Li3Lu2ScTe6 (P-31m)

Li3Lu2ScTe6 was derived from LiLuTe2 (P-3m1) by replacing 33.3% of the Lu by Sc in an ordered pattern.

Structure relaxed by r2SCAN in our DFT code. Also run on that structure: the hybrid HSE06 (VASP). Relaxed separately: PBEsol (our DFT code) and the machine-learned potential MACE-MPA-0.

Computing times, on virtual CPUs of a shared AMD EPYC server
Method | k-points | One run
r2SCAN (our DFT code) | 4×4×4 | 50 s on 1 CPU
PBEsol (our DFT code) | 4×4×4 | 28 s on 1 CPU
r2SCAN+D3(BJ)-ATM (our DFT code) | 4×4×4 | 31 s on 1 CPU
rMS-RPBEl (VASP) | 4×4×4 | not given
HSE06 (VASP) | 2×2×2 | not given
DD-RSH-CAM (VASP) | 2×2×2 | not given
MACE-MPA-0 | n/a | under 1 s on 1 CPU
One run is the wall time to compute the 12-atom cell from scratch, at fixed geometry with those k-points, plus any analysis of its bands, orbitals and charges, which differs between methods. One run of DD-RSH-CAM (VASP) leaves out the run for its permittivity.

Spin-orbit coupling is left out of the properties listed below, though the crystal holds Te.

The crystal is trigonal (P-31m). Its primitive cell in POSCAR format:
Li3Lu2ScTe6
1.0
0 0 7.0675
-6.3221 3.6501 0
-6.3221 -3.6501 0
Li Te Sc Lu
3 6 1 2
Direct
0 0 0
0 0.3333 0.3333
0 0.6667 0.6667
0.2525 0.3275 0.6725
0.2525 0.6725 0
0.2525 0 0.3275
0.7475 0 0.6725
0.7475 0.3275 0
0.7475 0.6725 0.3275
0.5 0 0
0.5 0.3333 0.3333
0.5 0.6667 0.6667

At 0 K, r2SCAN finds no imaginary vibration at the zone centre.

Property | Method and value
Band gap (eV) | r2SCAN gives 1.12, HSE06 gives 1.51, PBEsol gives 0.59
Formation energy (eV/atom) | r2SCAN gives −1.445, PBEsol gives −1.235, MACE-MPA-0 gives −1.260
Volume per atom (Å³) | r2SCAN gives 27.18, PBEsol gives 25.78, MACE-MPA-0 gives 27.08
Mean static permittivity | r2SCAN gives 19.2
Bulk modulus (GPa) | PBEsol gives 37, MACE-MPA-0 gives 33
Harmonic-mean electron mass (m_e) | r2SCAN gives 0.557, PBEsol gives 0.449
Harmonic-mean hole mass (m_e) | r2SCAN gives 0.31, PBEsol gives 0.27

In r2SCAN the gap is indirect; the valence edge is mainly Te p; the conduction edge is mainly Sc d and Lu d.